Co2CuAl (P3m1)

The starting structure is that of Al (P6_3/mmc), with 1/2 of the Al replaced by Co and 1/4 of the Al replaced by Cu in one ordered arrangement.

VASP relaxed the cell in PBE, with PBE PAW potentials (Al, Co, Cu), a 500 eV cutoff, Gaussian smearing of 0.1 eV. A copy was also relaxed with the machine-learned potential PET-OMat-S.

Computing times, on virtual CPUs of a shared server
Method | k-points | One run
PBE (VASP) | 15×15×4 | 2.3 min on 1 CPU
LAK (VASP) | 15×15×4 | 8.9 min on 2 CPUs
PET-OMat-S | n/a | under 1 s on 1 CPU
One run is the wall time to compute the 4-atom cell from scratch, at fixed geometry with those k-points, plus any analysis of its bands, orbitals and charges, which differs between methods.

The plasma energy is the unscreened one, from the bands' slopes on the Fermi surface, which was sampled on a fine grid of its own, and not on the k-mesh. It is not the plasmon's energy, which is shifted by transitions between bands. Among metals that have been measured, Drude fits to optical data mostly come within 10% of such values for simple and noble metals. They are up to about 40% lower for transition metals and their compounds, and lower still for strongly correlated ones. The mean over directions is a root mean square. Bulk Co2CuAl was computed with parallel spins. At its relaxed geometry under PBE, the lower of two antiparallel starts ends within 15 meV per magnetic atom, so the true order is left open.

Formation energy (eV/atom): PBE gives −0.014, PET-OMat-S gives −0.008
Spin moment per atom (μB): PBE gives 0.75
Volume per atom (Å³): PBE gives 12.08, PET-OMat-S gives 11.99
Drude plasma energy (mean over directions), in eV: PBE gives 5.06

It has no band gap in PBE, and the states at the Fermi level are mainly Co d.

At 0 K, PET-OMat-S finds no imaginary vibration in a supercell of 64 atoms.

data_Co2CuAl
_symmetry_space_group_name_H-M 'P3m1'
_symmetry_Int_Tables_number 156
_cell_length_a 2.617
_cell_length_b 2.617
_cell_length_c 8.144
_cell_angle_alpha 90
_cell_angle_beta 90
_cell_angle_gamma 120
loop_
_atom_site_label
_atom_site_fract_x
_atom_site_fract_y
_atom_site_fract_z
Al1 0 0 0.492
Co1 0 0 0.0107
Co2 0.3333 0.6667 0.2437
Cu1 0.6667 0.3333 0.7536